Relaxed structures: LiAg3

In LiAg3, a fraction x of the Ag atoms was replaced by In. Every composition used one cell of 8 atoms with 6 of these sites, and the atoms and the lattice relaxed.

LiIn2Ag (P4/mmm), relaxed in r2SCAN:
{"group": "P4/mmm", "cell": {"a": 4.341, "c": 4.237}, "sites": [["Ag", "1c", 0.5, 0.5, 0], ["In", "2e", 0, 0.5, 0.5], ["Li", "1a", 0, 0, 0]]}

LiIn2Ag (P4/mmm), relaxed in PBEsol:
{"group": "P4/mmm", "cell": {"a": 4.314, "c": 4.165}, "sites": [["Ag", "1c", 0.5, 0.5, 0], ["In", "2e", 0, 0.5, 0.5], ["Li", "1a", 0, 0, 0]]}

Li2In5Ag (I4/mmm), relaxed in PBEsol:
{"group": "I4/mmm", "cell": {"a": 6.182, "c": 8.711}, "sites": [["Ag", "2a", 0, 0, 0], ["In", "2b", 0, 0, 0.5], ["In", "8f", 0.25, 0.25, 0.25], ["Li", "4c", 0, 0.5, 0]]}
